Crystal record: CdHgAsBr (R3m)

The starting structure is that of CdTe (F-43m), with half of the Cd replaced by Hg and Te replaced by equal parts of As and Br in one ordered arrangement.

We optimised the atoms and lattice with plane-wave PBEsol in Quantum ESPRESSO, keeping the symmetry. For comparison we relaxed it with the machine-learned potential PET-OMat-S+D3(BJ), r2SCAN (our DFT code) and PBE (VASP).

Computing times, on virtual CPUs of a shared Intel Xeon (Granite Rapids) server
Method | k-points | One run
PBEsol (Quantum ESPRESSO) | 7×7×7 | not given
PBE (VASP) | 7×7×7 | not given
r2SCAN (our DFT code) | 7×7×7 | 1.9 min on 1 CPU
HSEsol (our DFT code) | 4×4×4 | 2.2 min on 1 CPU
PET-OMat-S+D3(BJ) | n/a | under 1 s on 1 CPU
One run is the wall time to compute the 4-atom cell from scratch, at fixed geometry with those k-points, plus any analysis of its bands, orbitals and charges, which differs between methods.

A machine-learned potential finds that this structure, once disturbed, distorts and gains at least 9 meV per atom. The formation energy's elemental references include the Br2 molecule.

data_CdHgAsBr
_symmetry_space_group_name_H-M 'R3m'
_symmetry_Int_Tables_number 160
_cell_length_a 4.462
_cell_length_b 4.462
_cell_length_c 21.459
_cell_angle_alpha 90
_cell_angle_beta 90
_cell_angle_gamma 120
loop_
_atom_site_label
_atom_site_fract_x
_atom_site_fract_y
_atom_site_fract_z
As1 0 0 0.6346
Br1 0 0 0.1172
Cd1 0 0 0.9805
Hg1 0 0 0.5177

Cd has 3 As at 2.59 and 1 Br at 2.93 Å; Hg has 1 As at 2.51 and 3 Br at 2.95 Å.

Formation energy (eV/atom): PBEsol gives −0.215, PET-OMat-S+D3(BJ) gives −0.233, r2SCAN gives −0.334, PBE gives −0.258
Volume per atom (Å³): PBEsol gives 30.83, PET-OMat-S+D3(BJ) gives 31.47, r2SCAN gives 31.74, PBE gives 33.18
Highest TO phonon at Γ (cm⁻¹): PBEsol gives 196, PET-OMat-S+D3(BJ) gives 206

It has no band gap in PBEsol.

At 0 K, PBEsol finds a vibration that is very soft or unstable.